Relaxed structures: YAgSeTe

One point defect at a time was put into YAgSeTe: Se vacancy; Ag vacancy; Y interstitial. The perfect cell has 32 atoms. Its lattice was held, and the atoms relaxed.

YAgSeTe (Cmm2), relaxed in PBEsol:
{"group": "Cmm2", "cell": {"a": 9.236, "b": 10.043, "c": 4.429}, "sites": [["Ag", "4c", 0.25, 0.25, 0.9985], ["Se", "4d", 0.2005, 0.5, 0.7465], ["Te", "4e", 0, 0.2075, 0.3391], ["Y", "2a", 0, 0, 0.8492], ["Y", "2b", 0, 0.5, 0.2234]]}

A neutral Se vacancy in YAgSeTe (Cmm2), 32-atom cell, relaxed in r2SCAN:
31
Lattice="9.4577 0 0 0 -10.3724 0 -4.7289 5.1862 -8.8458" pbc="T T T"
Ag -2.045 -3.834 -8.292
Ag -2.045 3.834 -8.292
Y 4.484 -5.186 -8.057
Y -0.101 0 -8.069
Se 1.716 -5.186 -7.882
Se -2.89 0 -7.855
Se 2.777 0 -7.909
Te -0.04 -2.158 -5.865
Te -0.04 2.158 -5.865
Te 4.784 -3.096 -5.843
Y 4.728 0 -5.756
Te 4.784 3.096 -5.843
Y -0.085 -5.186 -5.557
Ag 2.361 -2.606 -4.458
Ag 2.361 2.606 -4.458
Ag 7.123 -7.721 -4.33
Ag 7.123 -2.651 -4.33
Y 4.67 -5.186 -3.596
Y 0.036 0 -3.602
Se 1.817 -5.186 -3.47
Se 2.875 0 -3.531
Se 6.639 0 -3.549
Se 7.534 -5.186 -3.327
Y 4.856 0 -1.391
Te 0.189 -8.267 -1.325
Te 4.507 -7.365 -1.327
Te 4.507 -3.008 -1.327
Te 0.189 -2.106 -1.325
Y 0.029 -5.186 -1.116
Ag 7.087 -7.759 -0.261
Ag 7.087 -2.613 -0.261

A neutral Se vacancy in YAgSeTe (Cmm2), 32-atom cell, relaxed in PBEsol:
31
Lattice="9.2363 0 0 0 -10.0427 0 -4.6182 5.0214 -8.8575" pbc="T T T"
Ag -2.047 -3.66 -8.498
Ag -2.047 3.66 -8.498
Y 4.393 -5.021 -8.127
Y -0.103 0 -8.14
Se 1.678 -5.021 -7.769
Se -2.823 0 -7.778
Se 2.696 0 -7.83
Te 4.688 -2.997 -5.906
Te -0.011 -2.099 -5.934
Te -0.011 2.099 -5.934
Te 4.688 2.997 -5.906
Y 4.61 0 -5.643
Y -0.158 -5.021 -5.458
Ag 2.325 -2.518 -4.467
Ag 2.325 2.518 -4.467
Ag -2.258 -7.46 -4.383
Ag -2.258 -2.582 -4.383
Y 4.54 -5.021 -3.668
Y 0.067 0 -3.695
Se 6.515 0 -3.523
Se 1.747 -5.021 -3.413
Se 2.835 0 -3.417
Se 7.324 -5.021 -3.223
Te 0.156 -7.994 -1.39
Te 4.396 -7.129 -1.379
Te 4.396 -2.914 -1.379
Te 0.156 -2.048 -1.39
Y 4.857 0 -1.287
Y 0.016 -5.021 -1.004
Ag 6.907 -7.517 -0.181
Ag 6.907 -2.525 -0.181

A neutral Ag vacancy in YAgSeTe (Cmm2), 32-atom cell, relaxed in r2SCAN:
31
Lattice="9.4577 0 0 0 -10.3724 0 -4.7289 5.1862 -8.8458" pbc="T T T"
Ag 2.364 2.593 -8.727
Ag -2.364 2.593 -8.593
Y 4.759 -5.169 -8.072
Y -0.03 -0.017 -8.072
Se 1.894 -5.153 -7.885
Se 2.835 -0.033 -7.885
Se -1.872 -5.254 -7.837
Se -2.857 0.067 -7.837
Te 4.753 -3.06 -5.823
Te -0.024 -2.127 -5.823
Te 0.04 2.127 -5.809
Te 4.689 3.059 -5.809
Y -0.01 -5.179 -5.633
Y 4.739 -0.007 -5.633
Ag 2.364 -2.593 -4.382
Ag 7.093 -7.779 -4.331
Ag 7.093 -2.593 -4.291
Ag 2.364 -7.779 -4.2
Y 4.747 -5.2 -3.608
Y -0.018 0.014 -3.608
Se 1.874 -5.158 -3.447
Se 7.602 -5.199 -3.423
Se 2.855 -0.028 -3.447
Se 6.584 0.013 -3.423
Te 0.168 -8.24 -1.384
Te 4.561 -7.319 -1.384
Te 4.72 -3.044 -1.404
Te 0.009 -2.142 -1.404
Y 0.037 -5.203 -1.153
Y 4.691 0.016 -1.153
Ag 7.093 -7.779 -0.317

A neutral Ag vacancy in YAgSeTe (Cmm2), 32-atom cell, relaxed in PBEsol:
31
Lattice="9.2363 0 0 0 -10.0427 0 -4.6182 5.0214 -8.8575" pbc="T T T"
Ag -2.309 2.511 -8.758
Ag 2.309 2.511 -8.806
Y 4.645 -5.022 -8.181
Y -0.027 0.001 -8.181
Se -1.84 -5.109 -7.752
Se 1.863 -5.001 -7.778
Se 2.755 -0.02 -7.778
Se -2.778 0.087 -7.752
Te 4.638 -2.959 -5.918
Te -0.02 -2.063 -5.918
Te 0.025 2.068 -5.89
Te 4.593 2.953 -5.89
Y -0.021 -5.015 -5.493
Y 4.639 -0.006 -5.493
Ag 6.927 -7.532 -4.379
Ag 2.309 -2.511 -4.44
Ag 6.927 -2.511 -4.377
Ag 2.309 -7.532 -4.339
Y 4.623 -5.038 -3.701
Y -0.004 0.017 -3.701
Se 1.831 -4.992 -3.346
Se 7.407 -5.021 -3.33
Se 2.787 -0.03 -3.346
Se 6.448 0 -3.33
Te 0.13 -7.967 -1.459
Te 4.488 -7.097 -1.459
Te 4.619 -2.927 -1.494
Te -0.001 -2.094 -1.494
Y 0.025 -5.036 -1.008
Y 4.593 0.014 -1.008
Ag 6.927 -7.532 -0.188

A neutral Y interstitial in YAgSeTe (Cmm2), 32-atom cell, relaxed in r2SCAN:
33
Lattice="9.4577 0 0 0 -10.3724 0 -4.7289 5.1862 -8.8458" pbc="T T T"
Ag -2.345 2.604 -8.675
Ag -2.377 -2.572 -8.275
Y 4.788 -5.334 -7.978
Y 2.374 -2.616 -7.974
Y -0.04 0.094 -7.98
Se 1.886 -5.36 -7.835
Se 2.853 0.13 -7.799
Se -1.831 -5.228 -7.704
Se -2.876 0.068 -7.707
Te 4.711 -3.122 -5.833
Te 0.033 -2.11 -5.846
Te 0.088 2.16 -5.76
Te 4.476 2.97 -5.775
Y 0.156 -5.146 -5.531
Y 4.692 -0.063 -5.529
Ag -2.365 -7.146 -5.22
Ag 2.376 -2.585 -4.345
Ag 7.11 -2.616 -4.224
Ag 2.258 -7.769 -4.019
Y 4.763 -5.299 -3.551
Y -0.03 0.041 -3.548
Se 7.618 -5.129 -3.396
Se 6.581 -0.109 -3.393
Se 1.922 -5.149 -3.289
Se 2.821 -0.025 -3.337
Ag 7.068 -7.916 -2.484
Te 4.675 -3.079 -1.435
Te 0.069 -2.164 -1.431
Te 0.058 -8.241 -1.191
Te 4.675 -7.363 -1.185
Y 0.068 -5.172 -1.084
Y 4.674 -0.073 -1.131
Ag 7.101 -2.626 -0.169

A neutral Y interstitial in YAgSeTe (Cmm2), 32-atom cell, relaxed in PBEsol:
33
Lattice="9.2363 0 0 0 -10.0427 0 -4.6182 5.0214 -8.8575" pbc="T T T"
Ag -2.308 2.53 -8.792
Ag -2.334 -2.486 -8.312
Y 4.699 -5.169 -8.077
Y -0.073 0.167 -8.081
Y 2.296 -2.512 -8.008
Se 1.862 -5.23 -7.766
Se 2.763 0.21 -7.783
Se -1.778 -5.069 -7.652
Se -2.813 0.099 -7.597
Te 4.592 -3.032 -5.912
Te 0.034 -1.97 -5.899
Te 0.105 2.149 -5.871
Te 4.522 2.868 -5.871
Y 0.149 -4.939 -5.444
Y 4.47 -0.065 -5.449
Ag -2.233 -7.073 -4.833
Ag -2.255 -2.658 -4.413
Ag 2.32 -2.491 -4.376
Ag 2.308 -7.507 -4.233
Y 4.687 -5.142 -3.639
Y -0.096 0.156 -3.626
Se 6.373 -0.279 -3.391
Se 7.468 -4.965 -3.285
Se 2.704 0.02 -3.253
Se 1.901 -4.998 -3.248
Ag 6.796 -7.996 -2.267
Te 0.068 -2.048 -1.557
Te 4.553 -2.96 -1.54
Te 0.07 -7.923 -1.218
Te 4.487 -7.083 -1.217
Y 0.125 -4.936 -0.975
Y 4.563 -0.054 -1.034
Ag 6.936 -2.508 -0.222
